Relaxed structures: YZn4Ga2

Films of YZn4Ga2 were cut with (100) or (110) faces. Each has the bulk's composition, and bare surfaces. Indices refer to the conventional cell of the ordered crystal (Cmmm). The in-plane lattice was held at the bulk's, and all atoms relaxed.

YZn4Ga2 (Cmmm), relaxed in PBEsol (VASP):
{"group": "Cmmm", "cell": {"a": 4.028, "b": 14.411, "c": 3.991}, "sites": [["Ga", "4j", 0, 0.4164, 0.5], ["Y", "2a", 0, 0, 0], ["Zn", "4i", 0, 0.3095, 0], ["Zn", "4j", 0, 0.1862, 0.5]]}

The (100) surface of YZn4Ga2 (Cmmm), 10.1 Å film, relaxed in r2SCAN (VASP):
35
Lattice="4.0312 0 0 0 14.4201 0 0 0 21.0529" pbc="T T F"
Ga 2.016 1.289 6.258
Ga 2.016 13.132 6.258
Zn 0 2.804 6.44
Zn 2.016 4.517 6.362
Zn 2.016 9.903 6.362
Zn 0 11.616 6.44
Y 0 7.21 6.626
Y 0 0 8.437
Zn 2.016 2.64 8.482
Zn 0 4.441 8.473
Ga 2.016 5.972 8.495
Ga 2.016 8.448 8.495
Zn 0 9.979 8.473
Zn 2.016 11.78 8.482
Ga 2.016 1.2 10.526
Zn 0 2.726 10.526
Zn 2.016 4.489 10.526
Y 0 7.21 10.526
Zn 2.016 9.931 10.526
Zn 0 11.694 10.526
Ga 2.016 13.22 10.526
Y 0 0 12.616
Zn 2.016 2.64 12.571
Zn 0 4.441 12.58
Ga 2.016 5.972 12.558
Ga 2.016 8.448 12.558
Zn 0 9.979 12.58
Zn 2.016 11.78 12.571
Y 0 7.21 14.427
Zn 0 2.804 14.613
Zn 0 11.616 14.613
Zn 2.016 4.517 14.691
Zn 2.016 9.903 14.691
Ga 2.016 1.289 14.795
Ga 2.016 13.132 14.795

The (100) surface of YZn4Ga2 (Cmmm), 10.1 Å film, relaxed in PBEsol (VASP):
35
Lattice="3.9907 0 0 0 14.4093 0 0 0 21.0529" pbc="T T F"
Ga 1.995 1.283 6.268
Ga 1.995 13.126 6.268
Zn 1.995 4.545 6.386
Zn 1.995 9.864 6.386
Zn 0 2.821 6.483
Zn 0 11.589 6.483
Y 0 7.205 6.663
Y 0 0 8.456
Zn 1.995 2.63 8.489
Zn 0 4.445 8.508
Ga 1.995 5.981 8.524
Ga 1.995 8.429 8.524
Zn 0 9.965 8.508
Zn 1.995 11.78 8.489
Ga 1.995 1.19 10.526
Zn 0 2.712 10.526
Zn 1.995 4.47 10.526
Y 0 7.205 10.526
Zn 1.995 9.939 10.526
Zn 0 11.697 10.526
Ga 1.995 13.219 10.526
Zn 0 4.445 12.545
Ga 1.995 5.981 12.529
Ga 1.995 8.429 12.529
Zn 0 9.965 12.545
Y 0 0 12.597
Zn 1.995 2.63 12.564
Zn 1.995 11.78 12.564
Y 0 7.205 14.39
Zn 0 2.821 14.57
Zn 0 11.589 14.57
Zn 1.995 4.545 14.666
Zn 1.995 9.864 14.666
Ga 1.995 1.283 14.785
Ga 1.995 13.126 14.785

The (110) surface of YZn4Ga2 (Cmmm), 11.6 Å film, relaxed in PBEsol (VASP):
21
Lattice="3.9907 0 0 0 7.4809 0 0 0 23.9855" pbc="T T F"
Ga 1.995 6.843 6.513
Zn 0 5.355 6.939
Zn 1.995 3.826 7.231
Y 0 1.002 8.098
Zn 1.995 5.982 8.939
Zn 0 4.257 9.329
Ga 1.995 2.78 9.562
Ga 1.995 0.5 10.403
Zn 0 6.474 10.835
Zn 1.995 4.692 11.25
Y 0 2.155 11.993
Zn 1.995 7.098 12.736
Zn 0 5.316 13.15
Ga 1.995 3.809 13.583
Ga 1.995 1.529 14.423
Zn 0 0.052 14.656
Zn 1.995 5.808 15.046
Y 0 3.307 15.888
Zn 1.995 0.483 16.755
Zn 0 6.435 17.047
Ga 1.995 4.947 17.472
